Relaxed structures: ThRhSi3

In ThRhSi3, one Si atom in 15 (4-fold site) was replaced by Al or Zn. All runs used one cell of 25 atoms, in which the atoms and the lattice relaxed.

ThRhSi3 (I4mm), relaxed in r2SCAN:
{"group": "I4mm", "cell": {"a": 4.263, "c": 9.662}, "sites": [["Rh", "2a", 0, 0, 0.6559], ["Si", "2a", 0, 0, 0.4103], ["Si", "4b", 0, 0.5, 0.2641], ["Th", "2a", 0, 0, 0.9997]]}

ThRhSi3 (I4mm), relaxed in PBEsol:
{"group": "I4mm", "cell": {"a": 4.235, "c": 9.597}, "sites": [["Rh", "2a", 0, 0, 0.6549], ["Si", "2a", 0, 0, 0.41], ["Si", "4b", 0, 0.5, 0.264], ["Th", "2a", 0, 0, 0.0011]]}

Al substituting for Si (4-fold site) in ThRhSi3 (I4mm), 1 in 15, relaxed in r2SCAN:
25
Lattice="2.1163 -6.4118 4.8827 2.1163 -6.4118 -4.8827 6.3506 2.1379 4.8827" pbc="T T T"
Si 4.255 -6.399 -2.303
Si 2.116 -4.274 -2.308
Si 2.122 -6.428 -0.891
Si 6.35 -6.411 -0.859
Si 2.111 -2.121 -0.891
Th 4.235 -8.538 0.013
Th 4.238 -4.272 -0.039
Th 8.465 -4.285 0.013
Rh 6.35 -6.411 1.525
Rh 2.113 -2.071 1.47
Rh 6.373 -10.667 1.55
Rh 6.326 -2.155 1.55
Al 2.116 -4.274 2.528
Si 6.379 -8.532 2.587
Si 8.492 -6.476 2.577
Si 4.208 -6.347 2.577
Si 6.32 -4.291 2.587
Si 4.188 -2.207 2.587
Si 8.479 -8.542 4.072
Si 4.221 -4.281 4.072
Th 6.346 -2.139 4.844
Th 6.35 -6.411 4.869
Rh 8.471 -4.341 6.353
Si 8.445 -6.423 7.463
Si 6.395 -4.204 7.469

Al substituting for Si (4-fold site) in ThRhSi3 (I4mm), 1 in 15, relaxed in PBEsol:
25
Lattice="2.1031 -6.3687 4.8503 2.1031 -6.3687 -4.8503 6.3106 2.1233 4.8503" pbc="T T T"
Si 4.229 -6.356 -2.287
Si 2.103 -4.246 -2.295
Si 6.31 -6.368 -0.855
Si 2.1 -2.11 -0.89
Th 4.208 -8.479 0.025
Th 8.412 -4.258 0.025
Th 4.212 -4.243 -0.027
Rh 6.333 -10.597 1.531
Rh 6.31 -6.368 1.507
Rh 2.099 -2.056 1.453
Rh 6.287 -2.14 1.531
Al 2.103 -4.246 2.509
Si 6.339 -8.476 2.569
Si 8.438 -6.424 2.561
Si 4.183 -6.313 2.561
Si 6.281 -4.261 2.569
Si 4.163 -2.18 2.57
Si 8.426 -8.485 4.042
Si 4.194 -4.252 4.042
Si 8.417 -4.258 3.96
Th 6.305 -2.125 4.824
Th 6.31 -6.368 4.85
Rh 8.418 -4.313 6.303
Si 8.391 -6.381 7.413
Si 6.354 -4.188 7.42

Zn substituting for Si (4-fold site) in ThRhSi3 (I4mm), 1 in 15, relaxed in r2SCAN:
25
Lattice="2.1105 -6.4324 4.8754 2.1105 -6.4324 -4.8754 6.3309 2.1439 4.8754" pbc="T T T"
Si 4.242 -6.399 -2.295
Si 2.11 -4.288 -2.31
Si 2.111 -2.134 -0.889
Si 6.331 -6.432 -0.848
Th 4.22 -8.566 -0.009
Th 4.199 -4.286 -0.014
Rh 6.356 -10.693 1.543
Rh 6.331 -6.432 1.528
Rh 6.306 -2.172 1.543
Rh 2.111 -2.025 1.454
Si 6.369 -8.561 2.587
Si 8.478 -6.479 2.57
Si 4.185 -6.386 2.57
Zn 2.11 -4.288 2.557
Si 6.293 -4.304 2.587
Si 4.174 -2.184 2.585
Si 8.441 -4.299 3.986
Si 8.46 -8.575 4.054
Si 4.202 -4.29 4.054
Th 6.331 -6.432 4.857
Th 6.353 -2.147 4.862
Th 6.332 2.133 4.867
Rh 8.441 -4.408 6.329
Si 8.421 -6.466 7.455
Si 6.378 -4.249 7.461

Zn substituting for Si (4-fold site) in ThRhSi3 (I4mm), 1 in 15, relaxed in PBEsol:
25
Lattice="2.0976 -6.3879 4.8391 2.0976 -6.3879 -4.8391 6.2918 2.1291 4.8391" pbc="T T T"
Si 4.216 -6.357 -2.28
Si 2.097 -4.259 -2.296
Si 2.099 -2.121 -0.891
Si 6.292 -6.388 -0.845
Th 4.194 -8.503 0.009
Th 4.173 -4.256 0
Th 8.39 -4.273 0.009
Rh 2.097 -2.018 1.436
Rh 6.318 -10.62 1.522
Rh 6.292 -6.388 1.51
Rh 6.267 -2.156 1.522
Zn 2.097 -4.259 2.544
Si 6.332 -8.503 2.565
Si 8.424 -6.431 2.552
Si 4.16 -6.345 2.552
Si 6.253 -4.273 2.565
Si 4.149 -2.163 2.567
Si 8.388 -4.267 3.949
Si 8.412 -8.516 4.018
Si 4.172 -4.26 4.018
Th 6.292 -6.388 4.837
Th 6.313 -2.133 4.839
Rh 8.39 -4.37 6.275
Si 8.368 -6.42 7.398
Si 6.337 -4.226 7.406
